Relaxed structures: Ga2AsN

Films of Ga2AsN with (010) faces were cut to different thicknesses. Each has the bulk's composition, and bare surfaces. Indices refer to the conventional cell of the ordered crystal (Cm). The in-plane lattice was held at the bulk's, and all atoms relaxed.

Ga2AsN (Cm), relaxed in PBEsol (VASP):
{"group": "Cm", "cell": {"a": 6.218, "b": 10.684, "c": 5.832, "beta": 90.08}, "sites": [["As", "2a", 0.1599, 0.5, 0.3745], ["As", "4b", 0.3356, 0.3266, 0.8731], ["Ga", "2a", 0.1085, 0.5, 0.962], ["Ga", "2a", 0.2888, 0, 0.5325], ["Ga", "4b", 0.1832, 0.143, 0.039], ["Ga", "4b", 0.3689, 0.3063, 0.4614], ["N", "2a", 0.3078, 0, 0.878], ["N", "4b", 0.1798, 0.1577, 0.3779]]}

The (010) surface of Ga2AsN (Cm), 5.3 Å film, relaxed in PBEsol (VASP):
12
Lattice="5.8323 -0.0001 0 -0.0082 6.2181 0 0 0 17.1402" pbc="T T F"
As 0.684 4.256 6.309
Ga 2.916 3.681 6.876
N 3.736 2.025 7.027
Ga 5.586 2.193 7.185
N 0.762 1.15 8.57
Ga 2.824 1.232 8.57
As 3.721 5.235 8.57
Ga 0.338 5.378 8.57
Ga 5.586 2.193 9.956
N 3.736 2.025 10.114
Ga 2.916 3.681 10.264
As 0.684 4.256 10.831

The (010) surface of Ga2AsN (Cm), 10.7 Å film, relaxed in PBEsol (VASP):
24
Lattice="5.8323 -0.0001 0 -0.0082 6.2181 0 0 0 22.4827" pbc="T T F"
As 0.656 4.236 6.154
Ga 2.82 3.729 6.977
N 3.719 2.13 7.244
Ga 5.57 2.316 7.302
Ga 0.259 5.468 8.295
N 0.739 1.153 8.515
As 3.688 5.247 8.622
Ga 2.773 1.259 8.67
Ga 5.643 1.871 10.158
N 3.667 1.936 10.346
As 0.774 4.1 10.29
Ga 3.178 3.865 10.613
Ga 3.183 0.756 11.87
N 3.663 5.045 12.136
As 0.778 0.991 12.193
Ga 5.639 4.98 12.324
Ga 2.769 4.368 13.812
As 3.692 2.138 13.861
N 0.735 4.262 13.968
Ga 0.263 2.359 14.188
N 3.715 5.239 15.239
Ga 5.566 5.425 15.181
Ga 2.824 0.619 15.505
As 0.66 1.127 16.329

The (010) surface of Ga2AsN (Cm), 16.0 Å film, relaxed in PBEsol (VASP):
36
Lattice="5.8323 -0.0001 0 -0.0082 6.2181 0 0 0 27.8252" pbc="T T F"
As 0.657 4.275 6.149
Ga 2.798 3.767 7.037
N 3.706 2.166 7.267
Ga 5.559 2.347 7.272
Ga 0.242 5.491 8.294
N 0.726 1.177 8.473
Ga 2.755 1.286 8.686
As 3.677 5.271 8.702
Ga 5.618 1.906 10.096
As 0.749 4.124 10.293
N 3.653 1.957 10.371
Ga 3.148 3.876 10.695
Ga 3.183 0.763 11.895
As 0.778 0.965 12.049
N 3.65 5.05 12.256
Ga 5.632 5.011 12.351
As 3.672 2.07 13.913
Ga 0.239 2.376 13.913
N 0.731 4.251 13.913
Ga 2.751 4.366 13.913
Ga 5.632 5.011 15.474
N 3.65 5.05 15.57
As 0.778 0.965 15.776
Ga 3.183 0.763 15.931
Ga 3.148 3.876 17.131
N 3.653 1.957 17.454
As 0.749 4.124 17.532
Ga 5.618 1.906 17.729
Ga 2.755 1.286 19.139
As 3.677 5.271 19.124
N 0.726 1.177 19.352
Ga 0.242 5.491 19.531
N 3.706 2.166 20.559
Ga 5.559 2.347 20.553
Ga 2.798 3.767 20.788
As 0.657 4.275 21.676
